Relaxed structures: YZn6Ga2

One point defect at a time was put into YZn6Ga2: Y vacancy; Ga-on-Y antisite. The perfect cell has 36 atoms. Its lattice was held, and the atoms relaxed.

YZn6Ga2 (P4/mmm), relaxed in r2SCAN:
{"group": "P4/mmm", "cell": {"a": 4.035, "c": 8.991}, "sites": [["Ga", "2h", 0.5, 0.5, 0.1351], ["Y", "1a", 0, 0, 0], ["Zn", "1b", 0, 0, 0.5], ["Zn", "1d", 0.5, 0.5, 0.5], ["Zn", "4i", 0, 0.5, 0.302]]}

YZn6Ga2 (P4/mmm), relaxed in PBEsol:
{"group": "P4/mmm", "cell": {"a": 3.992, "c": 9.014}, "sites": [["Ga", "2h", 0.5, 0.5, 0.1339], ["Y", "1a", 0, 0, 0], ["Zn", "1b", 0, 0, 0.5], ["Zn", "1d", 0.5, 0.5, 0.5], ["Zn", "4i", 0, 0.5, 0.3014]]}

YZn6Ga2 (P4/mmm), relaxed in r2SCAN+rVV10:
{"group": "P4/mmm", "cell": {"a": 4.018, "c": 8.941}, "sites": [["Ga", "2h", 0.5, 0.5, 0.1352], ["Y", "1a", 0, 0, 0], ["Zn", "1b", 0, 0, 0.5], ["Zn", "1d", 0.5, 0.5, 0.5], ["Zn", "4i", 0, 0.5, 0.3023]]}

A neutral Y vacancy in YZn6Ga2 (P4/mmm), 36-atom cell, relaxed in r2SCAN:
{"group": "I4/mmm", "cell": {"a": 8.069, "c": 17.982}, "sites": [["Ga", "16m", 0.247, 0.247, 0.0677], ["Y", "2b", 0, 0, 0.5], ["Y", "4c", 0, 0.5, 0], ["Zn", "4d", 0, 0.5, 0.25], ["Zn", "4e", 0, 0, 0.2481], ["Zn", "8f", 0.25, 0.25, 0.25], ["Zn", "16n", 0, 0.2458, 0.3491], ["Zn", "16n", 0, 0.2509, 0.1502]]}

A neutral Y vacancy in YZn6Ga2 (P4/mmm), 36-atom cell, relaxed in PBEsol:
{"group": "I4/mmm", "cell": {"a": 7.984, "c": 18.029}, "sites": [["Ga", "16m", 0.2451, 0.2451, 0.067], ["Y", "2b", 0, 0, 0.5], ["Y", "4c", 0, 0.5, 0], ["Zn", "4d", 0, 0.5, 0.25], ["Zn", "4e", 0, 0, 0.249], ["Zn", "8f", 0.25, 0.25, 0.25], ["Zn", "16n", 0, 0.247, 0.3498], ["Zn", "16n", 0, 0.2517, 0.1513]]}

A neutral Y vacancy in YZn6Ga2 (P4/mmm), 36-atom cell, relaxed in r2SCAN+rVV10:
{"group": "I4/mmm", "cell": {"a": 8.037, "c": 17.882}, "sites": [["Ga", "16m", 0.2465, 0.2465, 0.0677], ["Y", "2b", 0, 0, 0.5], ["Y", "4c", 0, 0.5, 0], ["Zn", "4d", 0, 0.5, 0.25], ["Zn", "4e", 0, 0, 0.2485], ["Zn", "8f", 0.25, 0.25, 0.25], ["Zn", "16n", 0, 0.2462, 0.3493], ["Zn", "16n", 0, 0.2507, 0.1506]]}

A neutral Ga-on-Y antisite in YZn6Ga2 (P4/mmm), 36-atom cell, relaxed in r2SCAN:
{"group": "I4/mmm", "cell": {"a": 8.069, "c": 17.982}, "sites": [["Ga", "2a", 0, 0, 0], ["Ga", "16m", 0.2486, 0.2486, 0.0678], ["Y", "2b", 0, 0, 0.5], ["Y", "4c", 0, 0.5, 0], ["Zn", "4d", 0, 0.5, 0.25], ["Zn", "4e", 0, 0, 0.248], ["Zn", "8f", 0.25, 0.25, 0.25], ["Zn", "16n", 0, 0.2475, 0.3487], ["Zn", "16n", 0, 0.2537, 0.1507]]}

A neutral Ga-on-Y antisite in YZn6Ga2 (P4/mmm), 36-atom cell, relaxed in PBEsol:
{"group": "I4/mmm", "cell": {"a": 7.984, "c": 18.029}, "sites": [["Ga", "2a", 0, 0, 0], ["Ga", "16m", 0.248, 0.248, 0.0672], ["Y", "2b", 0, 0, 0.5], ["Y", "4c", 0, 0.5, 0], ["Zn", "4d", 0, 0.5, 0.25], ["Zn", "4e", 0, 0, 0.2484], ["Zn", "8f", 0.25, 0.25, 0.25], ["Zn", "16n", 0, 0.2478, 0.349], ["Zn", "16n", 0, 0.2538, 0.151]]}

A neutral Ga-on-Y antisite in YZn6Ga2 (P4/mmm), 36-atom cell, relaxed in r2SCAN+rVV10:
{"group": "I4/mmm", "cell": {"a": 8.037, "c": 17.882}, "sites": [["Ga", "2a", 0, 0, 0], ["Ga", "16m", 0.2482, 0.2482, 0.0678], ["Y", "2b", 0, 0, 0.5], ["Y", "4c", 0, 0.5, 0], ["Zn", "4d", 0, 0.5, 0.25], ["Zn", "4e", 0, 0, 0.2485], ["Zn", "8f", 0.25, 0.25, 0.25], ["Zn", "16n", 0, 0.2478, 0.3488], ["Zn", "16n", 0, 0.2535, 0.151]]}
